Relaxed structures: InGa3O6

Biaxial strain was applied to InGa3O6 in the (0001) plane. Positive strain is tensile. The atoms and the rest of the lattice relaxed, so that the only stress is the imposed one.

InGa3O6 (R3), -1.2% biaxial strain in the (0001) plane, relaxed in PBEsol (VASP):
{"group": "R3", "cell": {"a": 5.074, "c": 13.838}, "sites": [["Ga", "3a", 0, 0, 0.3512], ["Ga", "3a", 0, 0, 0.6465], ["Ga", "3a", 0, 0, 0.8568], ["In", "3a", 0, 0, 0.1375], ["O", "9b", 0.0244, 0.3515, 0.9204], ["O", "9b", 0.0606, 0.6996, 0.4156]]}

InGa3O6 (R3), +1.2% biaxial strain in the (0001) plane, relaxed in PBEsol (VASP):
{"group": "R3", "cell": {"a": 5.197, "c": 13.566}, "sites": [["Ga", "3a", 0, 0, 0.3535], ["Ga", "3a", 0, 0, 0.645], ["Ga", "3a", 0, 0, 0.8581], ["In", "3a", 0, 0, 0.1359], ["O", "9b", 0.025, 0.3517, 0.9202], ["O", "9b", 0.0598, 0.6976, 0.4156]]}

InGa3O6 (R3), +2.4% biaxial strain in the (0001) plane, relaxed in PBEsol (VASP):
{"group": "R3", "cell": {"a": 5.259, "c": 13.439}, "sites": [["Ga", "3a", 0, 0, 0.3545], ["Ga", "3a", 0, 0, 0.6444], ["Ga", "3a", 0, 0, 0.8587], ["In", "3a", 0, 0, 0.1352], ["O", "9b", 0.0251, 0.3517, 0.9202], ["O", "9b", 0.0593, 0.6966, 0.4155]]}

InGa3O6 (R3), +2.4% biaxial strain in the (0001) plane, other dimensions held, relaxed in PBEsol (VASP):
{"group": "R3", "cell": {"a": 5.259, "c": 13.699}, "sites": [["Ga", "3a", 0, 0, 0.354], ["Ga", "3a", 0, 0, 0.6457], ["Ga", "3a", 0, 0, 0.8585], ["In", "3a", 0, 0, 0.1368], ["O", "9b", 0.0248, 0.3517, 0.9199], ["O", "9b", 0.0587, 0.6961, 0.4151]]}
